Relaxed structures from a DFT study of Sb on Sc's site in Sc2O3 (Ia-3)

They can include metastable forms and reference structures, such as a clean host or a free molecule. Learned potentials proposed many of the starting structures, and made any amorphous part.

A periodic cell (O48SbSc31, charge +2), relaxed in r2SCAN:
80
Lattice="0 0 -9.8336 0 9.8336 0 9.8336 0 0" pbc="T T T"
Sc 7.337 2.124 -9.832
Sc 2.478 2.825 -9.798
O 8.52 8.596 -9.012
O 3.539 1.296 -8.898
O 6.318 3.629 -8.899
O 1.388 6.235 -8.889
O 9.005 1.317 -8.596
O 5.855 6.321 -8.557
O 0.936 3.539 -8.539
O 3.936 8.44 -8.547
O 1.234 9.007 -8.524
O 6.232 0.947 -8.447
O 3.628 3.98 -8.44
O 8.544 5.898 -8.442
Sc 4.926 2.47 -7.715
Sc 0.004 7.334 -7.709
Sc 2.822 0.035 -7.357
Sc 2.117 4.926 -7.368
Sc 7.025 4.929 -7.372
Sc 7.708 9.83 -7.339
Sc 0.035 2.481 -7.009
Sc 4.901 7.366 -7.029
O 1.295 0.937 -6.297
O 8.553 3.978 -6.322
O 3.623 5.862 -6.304
O 6.202 8.894 -6.323
O 3.978 1.394 -6.207
O 5.862 3.531 -6.21
O 0.936 6.318 -6.203
O 8.884 8.444 -6.237
O 8.439 1.288 -5.899
O 1.395 3.631 -5.855
O 6.302 6.208 -5.866
O 3.512 8.557 -5.86
Sc 0 0 -4.918
Sc 4.917 0 -4.92
Sc 2.465 2.121 -4.91
Sc 7.367 2.806 -4.932
Sc 4.916 4.917 -4.92
Sc 9.832 4.916 -4.918
Sc 2.465 7.028 -4.908
Sc 7.365 7.713 -4.929
O 6.319 1.278 -3.98
O 3.532 3.624 -3.974
O 8.435 6.203 -3.984
O 1.393 8.544 -3.937
O 0.946 1.391 -3.601
O 8.895 3.513 -3.632
O 3.969 6.301 -3.627
O 5.852 8.438 -3.633
O 3.631 0.939 -3.519
O 6.208 3.97 -3.534
O 1.279 5.856 -3.516
O 8.536 8.895 -3.542
Sc 4.931 2.465 -2.808
Sc 9.795 7.351 -2.831
Sc 2.123 0.008 -2.501
Sc 2.804 4.9 -2.469
Sc 7.714 4.908 -2.47
Sc 7.006 9.798 -2.484
Sc 9.826 2.496 -2.124
Sc 4.908 7.365 -2.123
O 1.287 3.936 -1.395
O 6.202 5.852 -1.399
O 3.596 8.884 -1.395
O 8.594 0.823 -1.318
O 5.895 1.393 -1.29
O 3.976 3.512 -1.28
O 8.896 6.296 -1.298
O 0.824 8.518 -1.238
O 8.44 3.599 -0.952
O 3.513 6.201 -0.942
O 6.294 8.536 -0.941
O 1.316 1.237 -0.828
Sb 9.831 0.008 -0.001
Sc 4.917 4.916 -0.001
Sc 9.83 4.914 -0.001
Sc 7.352 7.006 -0.038
Sc 2.5 7.707 -0.005
Sc 4.915 9.831 -0.004

A periodic cell (O48SbSc31), relaxed in r2SCAN:
80
Lattice="0 0 -9.8336 0 9.8336 0 9.8336 0 0" pbc="T T T"
Sc 7.362 7 -9.82
Sc 2.512 7.678 -9.827
O 3.516 1.276 -8.903
O 6.301 3.627 -8.902
O 1.403 6.196 -8.881
O 8.296 8.45 -8.706
O 8.874 1.384 -8.578
O 0.942 3.506 -8.559
O 3.623 3.963 -8.456
O 5.843 6.285 -8.543
O 4.002 8.44 -8.539
O 6.205 0.956 -8.442
O 8.551 5.807 -8.439
O 1.27 8.858 -8.448
Sc 4.912 2.451 -7.728
Sc 9.802 7.343 -7.686
Sc 2.112 4.903 -7.385
Sc 7.021 4.902 -7.377
Sc 2.808 9.825 -7.382
Sc 7.688 0.008 -7.333
Sc -0.001 2.454 -7.037
Sc 4.928 7.366 -7.022
O 1.284 0.934 -6.331
O 8.543 3.967 -6.313
O 3.634 5.844 -6.32
O 6.2 8.891 -6.292
O 3.971 1.381 -6.22
O 5.852 3.517 -6.207
O 0.94 6.293 -6.208
O 8.908 8.437 -6.152
O 1.388 3.615 -5.872
O 6.322 6.2 -5.855
O 3.529 8.536 -5.869
O 8.448 1.297 -5.846
Sc 0.003 0.003 -4.906
Sc 2.458 2.105 -4.931
Sc 7.375 2.81 -4.915
Sc 0.002 4.909 -4.932
Sc 4.922 4.915 -4.921
Sc 2.466 7.013 -4.934
Sc 7.384 7.72 -4.902
Sc 4.91 9.828 -4.925
O 6.292 1.292 -4.002
O 3.523 3.628 -3.991
O 8.45 6.201 -3.987
O 1.404 8.543 -4.029
O 0.962 1.395 -3.64
O 8.899 3.542 -3.644
O 1.302 5.832 -3.552
O 3.987 6.312 -3.634
O 5.856 8.442 -3.635
O 3.635 0.935 -3.542
O 6.21 3.981 -3.523
O 8.558 8.893 -3.49
Sc 4.912 2.459 -2.824
Sc 0.027 7.351 -2.837
Sc 7.008 0.017 -2.485
Sc 2.819 4.919 -2.467
Sc 7.731 4.933 -2.459
Sc 2.156 9.794 -2.492
Sc 0.017 2.502 -2.154
Sc 4.943 7.376 -2.115
O 8.458 1.127 -1.548
O 1.305 3.991 -1.394
O 6.209 5.848 -1.393
O 1.144 8.283 -1.389
O 3.692 8.901 -1.399
O 5.818 1.399 -1.292
O 3.976 3.52 -1.299
O 8.904 6.347 -1.286
O 1.396 1.258 -0.974
O 8.444 3.682 -0.936
O 3.553 6.192 -0.945
O 6.357 8.55 -0.943
Sb 9.752 9.75 -0.088
Sc 7.352 2.149 -0.041
Sc 2.46 2.798 -0.011
Sc 0.01 4.929 -0.008
Sc 4.918 4.903 -0.007
Sc 4.939 9.827 0

A periodic cell (O48SbSc31, charge +1, atomic moments summing to 0.9 μB), relaxed in r2SCAN:
80
Lattice="0 0 -9.8336 0 9.8336 0 9.8336 0 0" pbc="T T T"
Sc 2.476 2.815 -9.829
O 3.525 1.283 -8.903
O 6.309 3.627 -8.903
O 1.396 6.204 -8.892
O 8.436 8.543 -8.892
O 8.908 1.377 -8.569
O 0.941 3.516 -8.553
O 5.855 6.304 -8.554
O 6.212 0.942 -8.45
O 3.63 3.972 -8.451
O 3.973 8.434 -8.549
O 1.276 8.898 -8.457
O 8.546 5.855 -8.445
Sc 4.919 2.456 -7.727
Sc 9.828 7.332 -7.704
Sc 2.824 0.008 -7.367
Sc 2.116 4.909 -7.379
Sc 7.025 4.914 -7.376
Sc 7.699 0 -7.345
Sc 0.015 2.469 -7.02
Sc 4.915 7.362 -7.029
O 1.29 0.932 -6.32
O 8.55 3.974 -6.317
O 3.629 5.849 -6.316
O 6.203 8.888 -6.314
O 3.981 1.385 -6.214
O 5.858 3.52 -6.214
O 0.941 6.301 -6.207
O 8.891 8.436 -6.21
O 8.443 1.285 -5.872
O 1.394 3.621 -5.863
O 6.312 6.201 -5.864
O 3.526 8.542 -5.862
Sc 2.464 2.108 -4.926
Sc 7.371 2.805 -4.928
Sc 0.002 4.91 -4.924
Sc 4.921 4.912 -4.924
Sc 2.468 7.016 -4.922
Sc 7.375 7.713 -4.922
Sc 0.003 9.828 -4.922
Sc 4.919 9.828 -4.925
O 6.312 1.281 -3.989
O 3.529 3.621 -3.986
O 8.444 6.199 -3.987
O 1.399 8.537 -3.981
O 0.952 1.387 -3.632
O 8.897 3.521 -3.641
O 3.98 6.302 -3.634
O 5.857 8.437 -3.637
O 3.636 0.933 -3.535
O 6.21 3.971 -3.532
O 1.29 5.846 -3.532
O 8.547 8.89 -3.526
Sc 4.924 2.458 -2.819
Sc 9.824 7.352 -2.833
Sc 2.813 4.905 -2.472
Sc 7.723 4.915 -2.469
Sc 2.139 9.82 -2.504
Sc 7.012 9.816 -2.484
Sc 0.009 2.491 -2.144
Sc 4.924 7.366 -2.123
O 8.551 0.944 -1.408
O 1.294 3.964 -1.4
O 6.207 5.848 -1.4
O 3.633 8.882 -1.401
O 5.862 1.39 -1.297
O 3.983 3.517 -1.294
O 8.9 6.31 -1.296
O 0.952 8.428 -1.293
O 8.444 3.625 -0.953
O 1.386 1.265 -0.935
O 3.53 6.194 -0.948
O 6.319 8.539 -0.946
Sc 7.341 2.132 -0.016
Sc 0.002 4.912 -0.007
Sc 4.92 4.911 -0.007
Sc 7.362 7.002 -0.02
Sc 2.5 7.691 -0.003
Sc 4.92 9.827 -0.009
Sb 9.829 9.821 -0.014

A periodic cell (O48SbSc31, charge +2), relaxed in r2SCAN:
80
Lattice="0 0 -9.8336 0 9.8336 0 9.8336 0 0" pbc="T T T"
O 6.311 3.642 -8.895
O 1.385 6.233 -8.886
O 8.484 8.552 -8.894
O 3.408 1.243 -8.818
O 8.895 1.395 -8.552
O 0.931 3.54 -8.551
O 6.19 0.949 -8.452
O 3.63 3.962 -8.452
O 5.831 6.34 -8.549
O 3.942 8.537 -8.471
O 8.535 5.868 -8.433
O 1.375 8.957 -8.374
Sc 4.95 2.499 -7.739
Sc 9.817 7.351 -7.71
Sb 2.828 0.005 -7.373
Sc 7.725 -0.001 -7.378
Sc 2.113 4.915 -7.378
Sc 7.029 4.918 -7.378
Sc 9.815 2.483 -7.047
Sc 4.948 7.334 -7.013
O 1.37 0.88 -6.379
O 3.946 1.302 -6.282
O 8.534 3.967 -6.321
O 3.628 5.871 -6.304
O 6.189 8.883 -6.305
O 5.832 3.498 -6.207
O 0.93 6.292 -6.205
O 8.895 8.437 -6.203
O 8.483 1.282 -5.862
O 1.384 3.6 -5.868
O 6.311 6.192 -5.858
O 3.407 8.592 -5.939
Sc 2.453 2.128 -4.883
Sc 7.382 2.795 -4.92
Sc 4.915 4.915 -4.911
Sc 9.824 4.904 -4.914
Sc 2.42 6.997 -4.903
Sc 7.386 7.708 -4.918
Sc 4.96 9.825 -4.881
Sc 9.82 9.804 -4.897
O 6.31 1.271 -3.99
O 3.522 3.624 -3.982
O 8.445 6.202 -3.975
O 1.396 8.536 -3.965
O 0.949 1.397 -3.662
O 8.885 3.517 -3.639
O 3.969 6.315 -3.634
O 5.854 8.44 -3.633
O 3.638 0.941 -3.542
O 6.204 3.969 -3.531
O 1.285 5.846 -3.527
O 8.552 8.892 -3.527
Sc 4.922 2.468 -2.808
Sc 9.831 7.362 -2.795
Sc 2.118 0 -2.463
Sc 7.045 0.001 -2.461
Sc 2.805 4.915 -2.461
Sc 7.717 4.917 -2.46
Sc 9.83 2.472 -2.127
Sc 4.921 7.367 -2.116
O 8.552 0.942 -1.393
O 1.284 3.987 -1.394
O 6.202 5.865 -1.391
O 3.636 8.894 -1.377
O 5.855 1.397 -1.289
O 3.969 3.516 -1.287
O 8.887 6.316 -1.283
O 0.95 8.438 -1.259
O 1.394 1.296 -0.958
O 8.445 3.631 -0.947
O 3.521 6.211 -0.94
O 6.31 8.562 -0.931
Sc 4.961 0.012 -0.043
Sc 9.821 0.029 -0.023
Sc 7.387 2.127 -0.002
Sc 2.419 2.835 -0.02
Sc 4.916 4.92 -0.011
Sc 9.823 4.928 -0.006
Sc 7.384 7.037 -0.003
Sc 2.452 7.704 -0.039

A periodic cell (O48SbSc31), relaxed in r2SCAN:
80
Lattice="0 0 -9.8336 0 9.8336 0 9.8336 0 0" pbc="T T T"
Sc 7.377 2.096 -9.827
Sc 4.92 4.912 -9.83
O 3.599 1.337 -8.993
O 6.319 3.619 -8.894
O 1.393 6.177 -8.899
O 8.41 8.528 -8.893
O 4.016 8.351 -8.598
O 8.902 1.382 -8.544
O 0.94 3.512 -8.539
O 5.869 6.29 -8.537
O 1.214 8.814 -8.514
O 6.212 0.925 -8.436
O 3.634 3.986 -8.438
O 8.543 5.832 -8.445
Sc 4.941 2.47 -7.734
Sc 9.805 7.339 -7.727
Sc 2.112 4.913 -7.369
Sc 7.021 4.914 -7.37
Sb 2.766 9.83 -7.378
Sc 7.73 9.827 -7.371
Sc 9.803 2.485 -7.017
Sc 4.939 7.354 -7.006
O 8.545 3.996 -6.298
O 3.633 5.842 -6.301
O 6.214 8.897 -6.304
O 1.212 1.008 -6.233
O 5.869 3.535 -6.206
O 0.941 6.315 -6.203
O 8.905 8.442 -6.2
O 4.02 1.469 -6.144
O 8.406 1.296 -5.854
O 1.394 3.647 -5.843
O 6.318 6.205 -5.845
O 3.609 8.479 -5.744
Sc 4.942 0.009 -4.892
Sc 9.799 0.011 -4.882
Sc 2.45 2.135 -4.877
Sc 7.374 2.817 -4.908
Sc 0.003 4.92 -4.911
Sc 4.921 4.911 -4.91
Sc 2.462 7.001 -4.895
Sc 7.378 7.729 -4.914
O 6.326 1.295 -3.957
O 3.527 3.634 -3.966
O 8.44 6.203 -3.977
O 1.385 8.547 -3.998
O 0.936 1.391 -3.591
O 8.903 3.521 -3.622
O 3.989 6.293 -3.616
O 5.867 8.438 -3.618
O 3.631 0.943 -3.504
O 6.209 3.977 -3.518
O 1.291 5.85 -3.512
O 8.538 8.89 -3.512
Sc 4.922 2.455 -2.799
Sc 0.001 7.369 -2.818
Sc 2.815 4.91 -2.454
Sc 7.733 4.911 -2.455
Sc 2.106 9.829 -2.455
Sc 7.023 9.83 -2.455
Sc 9.832 2.454 -2.091
Sc 4.923 7.366 -2.109
O 8.537 0.934 -1.398
O 1.29 3.973 -1.397
O 6.209 5.843 -1.392
O 3.63 8.881 -1.402
O 5.864 1.385 -1.287
O 3.988 3.526 -1.29
O 8.902 6.3 -1.289
O 0.934 8.436 -1.32
O 1.384 1.279 -0.912
O 8.438 3.619 -0.932
O 3.528 6.187 -0.943
O 6.323 8.528 -0.948
Sc 2.462 2.824 -0.011
Sc 0.002 4.904 0.001
Sc 7.374 7.006 -0.002
Sc 2.449 7.687 -0.035
Sc 4.944 9.812 -0.02
Sc 9.799 9.812 -0.03

A periodic cell (O48SbSc31, charge +1, atomic moments summing to 0.9 μB), relaxed in r2SCAN:
80
Lattice="0 0 -9.8336 0 9.8336 0 9.8336 0 0" pbc="T T T"
O 3.51 1.283 -8.912
O 6.309 3.63 -8.902
O 1.381 6.207 -8.899
O 8.442 8.54 -8.901
O 8.892 1.389 -8.554
O 0.933 3.526 -8.552
O 6.197 0.937 -8.452
O 3.626 3.973 -8.452
O 5.846 6.314 -8.55
O 3.966 8.44 -8.542
O 8.534 5.849 -8.445
O 1.286 8.891 -8.444
Sc 4.94 2.483 -7.743
Sc 9.805 7.347 -7.724
Sc 2.108 4.915 -7.381
Sc 7.021 4.914 -7.381
Sb 2.795 9.831 -7.381
Sc 7.721 9.829 -7.382
Sc 9.806 2.482 -7.039
Sc 4.938 7.344 -7.018
O 1.286 0.935 -6.316
O 8.535 3.98 -6.317
O 3.626 5.856 -6.31
O 6.196 8.889 -6.311
O 3.966 1.388 -6.22
O 5.845 3.516 -6.212
O 0.931 6.304 -6.21
O 8.891 8.439 -6.207
O 8.443 1.287 -5.864
O 1.382 3.622 -5.863
O 6.309 6.197 -5.86
O 3.507 8.547 -5.855
Sc 4.943 0.001 -4.894
Sc 2.443 2.132 -4.884
Sc 7.374 2.806 -4.921
Sc 4.914 4.913 -4.918
Sc 9.824 4.912 -4.919
Sc 2.438 7.003 -4.908
Sc 7.376 7.715 -4.921
Sc 9.806 9.822 -4.898
O 6.311 1.284 -3.981
O 3.52 3.628 -3.981
O 8.437 6.202 -3.982
O 1.386 8.541 -3.986
O 0.935 1.394 -3.635
O 8.888 3.52 -3.636
O 3.973 6.305 -3.634
O 5.853 8.44 -3.635
O 3.628 0.944 -3.53
O 6.201 3.972 -3.531
O 1.284 5.85 -3.529
O 8.54 8.89 -3.526
Sc 4.918 2.462 -2.808
Sc 9.826 7.365 -2.812
Sc 2.107 -0.001 -2.465
Sc 2.804 4.913 -2.464
Sc 7.719 4.914 -2.463
Sc 7.027 9.832 -2.464
Sc 9.826 2.464 -2.116
Sc 4.917 7.367 -2.121
O 8.54 0.939 -1.402
O 1.284 3.979 -1.401
O 6.2 5.855 -1.397
O 3.626 8.885 -1.399
O 5.854 1.389 -1.293
O 3.973 3.523 -1.295
O 8.889 6.307 -1.293
O 0.935 8.436 -1.293
O 1.383 1.286 -0.941
O 8.436 3.626 -0.947
O 3.519 6.2 -0.949
O 6.311 8.544 -0.949
Sc 9.806 0.005 -0.029
Sc 7.377 2.112 -0.006
Sc 2.438 2.825 -0.022
Sc 4.913 4.917 -0.01
Sc 9.824 4.916 -0.009
Sc 7.375 7.022 -0.01
Sc 2.443 7.696 -0.043
Sc 4.942 9.827 -0.036

A periodic cell (O96SbSc63, charge +2), relaxed in r2SCAN:
160
Lattice="-9.8336 -9.8336 0 -9.8336 0 -9.8336 0 -9.8336 -9.8336" pbc="T T T"
O -11.152 -11.077 -18.835
O -13.809 -13.349 -18.386
O -16.042 -15.684 -18.272
Sc -12.647 -14.748 -17.207
Sc -11.963 -9.836 -17.159
Sc -14.764 -12.298 -16.859
Sc -9.797 -7.352 -16.834
O -16.044 -13.81 -16.143
O -10.786 -11.23 -16.074
O -13.464 -10.774 -16.149
O -8.539 -8.9 -16.143
O -15.684 -18.271 -16.042
O -13.811 -16.142 -16.044
O -18.271 -16.042 -15.685
O -13.363 -13.461 -15.694
O -11.231 -8.543 -15.731
Sc -12.299 -16.858 -14.764
Sc -14.752 -14.752 -14.752
Sc -17.207 -12.646 -14.748
Sc -12.299 -11.952 -14.745
Sc -9.829 -9.84 -14.744
Sc -7.37 -7.729 -14.735
O -13.35 -18.385 -13.809
O -16.143 -16.043 -13.812
O -11.231 -13.466 -13.814
O -8.446 -11.124 -13.816
O -13.352 -8.546 -13.819
O -10.774 -16.148 -13.465
O -15.693 -13.363 -13.462
O -13.814 -11.23 -13.467
O -8.901 -8.446 -13.467
O -10.77 -6.313 -13.466
O -13.461 -15.693 -13.364
O -8.547 -13.819 -13.352
O -11.123 -10.774 -13.371
O -6.203 -8.896 -13.355
O -18.386 -13.809 -13.35
Sc -14.748 -17.206 -12.647
Sc -9.834 -12.294 -12.641
Sc -16.858 -14.763 -12.3
Sc -11.953 -14.743 -12.299
Sc -2.834 -9.87 -12.315
Sc -12.64 -9.833 -12.295
Sc -7.728 -9.836 -12.288
Sc -11.939 -4.932 -12.298
Sc -9.837 -17.158 -11.963
Sc -14.744 -12.298 -11.953
Sc -4.932 -12.297 -11.939
Sc -9.832 -7.38 -11.94
O -11.078 -18.834 -11.152
O -8.543 -15.731 -11.232
O -13.466 -13.814 -11.231
O -16.074 -10.785 -11.231
O -6.201 -10.766 -11.222
O -11.123 -8.894 -11.23
O -8.543 -5.852 -11.223
O -10.774 -13.37 -11.123
O -18.835 -11.151 -11.077
O -8.896 -11.229 -11.123
O -13.815 -8.445 -11.125
O -3.936 -8.436 -11.124
O -5.848 -6.315 -11.121
O -10.767 -3.524 -11.129
O -11.231 -16.073 -10.786
O -16.148 -13.464 -10.774
O -6.314 -13.465 -10.771
O -13.371 -11.123 -10.775
O -3.525 -11.129 -10.768
O -8.438 -8.545 -10.773
O -11.221 -6.2 -10.768
Sc -12.315 -2.834 -9.87
Sc -7.353 -16.833 -9.798
Sc -9.841 -14.744 -9.83
Sc -12.295 -12.64 -9.833
Sc -17.158 -11.962 -9.837
Sc -7.38 -11.939 -9.832
Sc -14.744 -9.829 -9.841
Sc -9.834 -9.833 -9.834
Sc -4.924 -9.838 -9.828
Sc -12.287 -7.727 -9.836
Sc -2.509 -7.705 -9.831
Sc -7.373 -7.027 -9.835
Sc -9.827 -4.924 -9.839
Sc -4.917 -4.917 -9.834
O -8.447 -13.466 -8.901
O -11.23 -11.122 -8.896
O -16.143 -8.538 -8.9
O -6.297 -8.544 -8.893
O -13.354 -6.202 -8.898
O -3.519 -6.203 -8.894
O -8.437 -3.593 -8.882
O -0.833 -8.515 -8.59
O -8.9 -16.142 -8.539
O -13.82 -13.352 -8.547
O -15.731 -11.231 -8.544
O -5.852 -11.221 -8.543
O -10.772 -8.437 -8.545
O -8.893 -6.297 -8.545
O -8.591 -0.834 -8.517
O -11.125 -13.815 -8.446
O -8.545 -10.772 -8.439
O -13.467 -8.9 -8.446
O -3.594 -8.882 -8.437
O -6.201 -5.853 -8.438
O -11.124 -3.936 -8.437
Sc -9.836 -12.287 -7.728
Sc -14.736 -7.369 -7.729
Sc -4.924 -7.369 -7.716
Sc -9.831 -2.509 -7.705
Sc -7.729 -14.735 -7.37
Sc -16.834 -9.797 -7.353
Sc -11.94 -9.831 -7.38
Sc -7.028 -9.834 -7.373
Sc -7.715 -4.923 -7.37
Sc -2.809 -4.904 -7.369
Sc -9.834 -7.372 -7.028
Sc -4.92 -2.461 -7.021
O -13.465 -10.77 -6.314
O -8.545 -8.893 -6.297
O -1.282 -5.858 -6.319
O -11.121 -5.848 -6.316
O -6.206 -3.974 -6.304
O -8.898 -13.354 -6.203
O -10.767 -11.22 -6.201
O -5.853 -8.437 -6.202
O -3.975 -6.304 -6.207
O -8.894 -3.519 -6.203
O -11.222 -8.542 -5.852
O -8.437 -6.201 -5.854
O -3.525 -3.624 -5.857
O -6.318 -1.281 -5.859
O -6.316 -11.12 -5.849
Sc -12.298 -11.938 -4.933
Sc -9.838 -9.827 -4.924
Sc -4.917 -9.834 -4.918
Sc -7.369 -7.715 -4.924
Sc -2.461 -7.021 -4.92
Sc -9.834 -4.917 -4.917
Sc -4.915 -4.915 -4.916
Sc 0 -4.917 -4.917
Sc -7.369 -2.808 -4.905
Sc -4.917 0 -4.917
O -6.304 -6.206 -3.975
O -1.396 -3.625 -3.983
O -8.436 -11.123 -3.937
O -8.882 -8.437 -3.594
O -5.856 -3.524 -3.624
O -3.983 -1.396 -3.626
O -11.129 -10.767 -3.525
O -6.203 -8.893 -3.52
O -3.624 -5.856 -3.526
Sc -9.87 -12.314 -2.835
Sc -4.904 -7.368 -2.809
Sc -7.705 -9.83 -2.51
Sc -7.021 -4.919 -2.462
O -3.625 -3.983 -1.397
O -5.858 -6.317 -1.282
O -8.515 -8.59 -0.833
Sc -4.917 -4.917 -0.001
Sb 0 0.002 0

A periodic cell (O96SbSc63), relaxed in r2SCAN:
160
Lattice="-9.8336 -9.8336 0 -9.8336 0 -9.8336 0 -9.8336 -9.8336" pbc="T T T"
O -11.397 -11.234 -18.514
O -13.83 -13.381 -18.372
O -16.048 -15.698 -18.279
Sc -12.649 -14.762 -17.202
Sc -11.979 -9.827 -17.16
Sc -14.741 -12.292 -16.852
Sc -9.829 -7.379 -16.866
O -8.549 -8.899 -16.153
O -16.034 -13.816 -16.149
O -13.467 -10.767 -16.115
O -15.698 -18.277 -16.048
O -13.816 -16.149 -16.035
O -10.752 -11.226 -15.98
O -18.277 -16.049 -15.7
O -13.348 -13.459 -15.683
O -11.216 -8.531 -15.683
Sc -17.201 -12.65 -14.763
Sc -7.377 -7.727 -14.753
Sc -12.292 -16.852 -14.742
Sc -14.746 -14.747 -14.747
Sc -9.83 -14.74 -14.748
Sc -12.283 -11.938 -14.729
Sc -14.747 -9.831 -14.74
Sc -9.829 -9.829 -14.737
O -13.38 -18.371 -13.83
O -16.148 -16.034 -13.817
O -11.219 -13.449 -13.802
O -8.428 -11.115 -13.801
O -13.347 -8.539 -13.811
O -10.767 -16.115 -13.468
O -15.682 -13.35 -13.459
O -8.887 -8.431 -13.457
O -10.768 -6.309 -13.461
O -13.458 -15.683 -13.35
O -18.371 -13.831 -13.382
O -13.802 -11.22 -13.449
O -6.209 -8.893 -13.362
O -8.538 -13.811 -13.348
O -11.112 -10.76 -13.332
Sc -14.761 -17.202 -12.65
Sc -9.821 -12.281 -12.635
Sc -16.85 -14.742 -12.293
Sc -11.937 -14.729 -12.284
Sc -12.633 -9.822 -12.281
Sc -7.717 -9.828 -12.283
Sc -2.835 -9.817 -12.319
Sc -11.934 -4.91 -12.291
Sc -9.826 -17.16 -11.98
Sc -14.727 -12.284 -11.938
Sc -4.909 -12.289 -11.936
Sc -9.825 -7.367 -11.937
O -11.234 -18.513 -11.395
O -8.53 -15.682 -11.216
O -13.448 -13.803 -11.22
O -18.51 -11.398 -11.237
O -15.978 -10.753 -11.227
O -6.193 -10.77 -11.222
O -11.111 -8.884 -11.219
O -8.537 -5.846 -11.229
O -10.76 -13.332 -11.114
O -8.884 -11.219 -11.112
O -13.799 -8.429 -11.116
O -4.028 -8.438 -11.121
O -5.85 -6.3 -11.124
O -10.773 -3.498 -11.117
O -11.225 -15.979 -10.753
O -16.113 -13.467 -10.767
O -6.307 -13.46 -10.769
O -13.331 -11.114 -10.761
O -3.497 -11.116 -10.775
O -8.431 -8.537 -10.768
O -11.221 -6.195 -10.772
Sc -2.49 -7.681 -9.871
Sc -7.378 -16.865 -9.83
Sc -14.739 -14.748 -9.832
Sc -9.828 -14.736 -9.829
Sc -12.28 -12.635 -9.822
Sc -17.161 -11.98 -9.828
Sc -7.366 -11.937 -9.827
Sc -14.736 -9.829 -9.829
Sc -9.825 -9.826 -9.826
Sc -4.904 -9.834 -9.823
Sc -12.281 -7.718 -9.828
Sc -7.367 -7.016 -9.832
Sc -14.757 -4.927 -9.834
Sc -9.822 -4.906 -9.835
Sc -12.317 -2.836 -9.817
O -8.43 -13.457 -8.888
O -11.218 -11.112 -8.885
O -16.152 -8.55 -8.899
O -6.309 -8.542 -8.891
O -13.361 -6.21 -8.894
O -3.523 -6.191 -8.892
O -8.437 -3.627 -8.874
O -8.899 -16.152 -8.551
O -0.945 -8.467 -8.588
O -13.811 -13.348 -8.54
O -15.682 -11.216 -8.531
O -5.845 -11.228 -8.539
O -10.767 -8.432 -8.537
O -8.889 -6.31 -8.543
O -8.586 -0.949 -8.464
O -11.115 -13.8 -8.429
O -8.536 -10.768 -8.433
O -13.456 -8.888 -8.431
O -3.626 -8.874 -8.437
O -6.2 -5.846 -8.437
O -11.121 -4.03 -8.44
Sc -9.827 -12.282 -7.719
Sc -14.752 -7.378 -7.727
Sc -4.918 -7.369 -7.722
Sc -9.871 -2.491 -7.682
Sc -7.726 -14.753 -7.378
Sc -16.864 -9.83 -7.379
Sc -11.936 -9.826 -7.367
Sc -7.016 -9.83 -7.369
Sc -7.721 -4.919 -7.37
Sc -2.805 -4.905 -7.371
Sc -9.83 -7.368 -7.016
Sc -4.913 -2.454 -7.016
O -13.459 -10.769 -6.309
O -8.542 -8.89 -6.31
O -11.123 -5.851 -6.3
O -1.285 -5.859 -6.322
O -6.203 -3.975 -6.303
O -8.893 -13.362 -6.211
O -10.77 -11.222 -6.195
O -5.846 -8.437 -6.201
O -3.975 -6.303 -6.204
O -8.892 -3.524 -6.191
O -6.299 -11.124 -5.853
O -3.518 -3.622 -5.85
O -6.319 -1.286 -5.86
O -11.228 -8.538 -5.846
O -8.436 -6.201 -5.847
Sc -9.833 -14.758 -4.928
Sc -12.289 -11.935 -4.911
Sc -9.834 -9.823 -4.906
Sc -7.369 -7.722 -4.919
Sc -2.454 -7.016 -4.914
Sc -4.912 -4.912 -4.913
Sc -7.37 -2.806 -4.906
Sc -4.926 0 -4.925
O -8.438 -11.121 -4.031
O -6.303 -6.203 -3.976
O -1.391 -3.635 -3.989
O -8.874 -8.438 -3.628
O -5.849 -3.519 -3.623
O -3.988 -1.392 -3.635
O -11.116 -10.774 -3.498
O -6.191 -8.891 -3.525
O -3.621 -5.85 -3.52
Sc -9.816 -12.319 -2.837
Sc -4.905 -7.371 -2.806
Sc -7.682 -9.871 -2.49
Sc -7.015 -4.913 -2.455
O -3.634 -3.988 -1.393
O -5.858 -6.32 -1.286
O -8.465 -8.587 -0.947
Sb -0.098 -0.098 -0.098
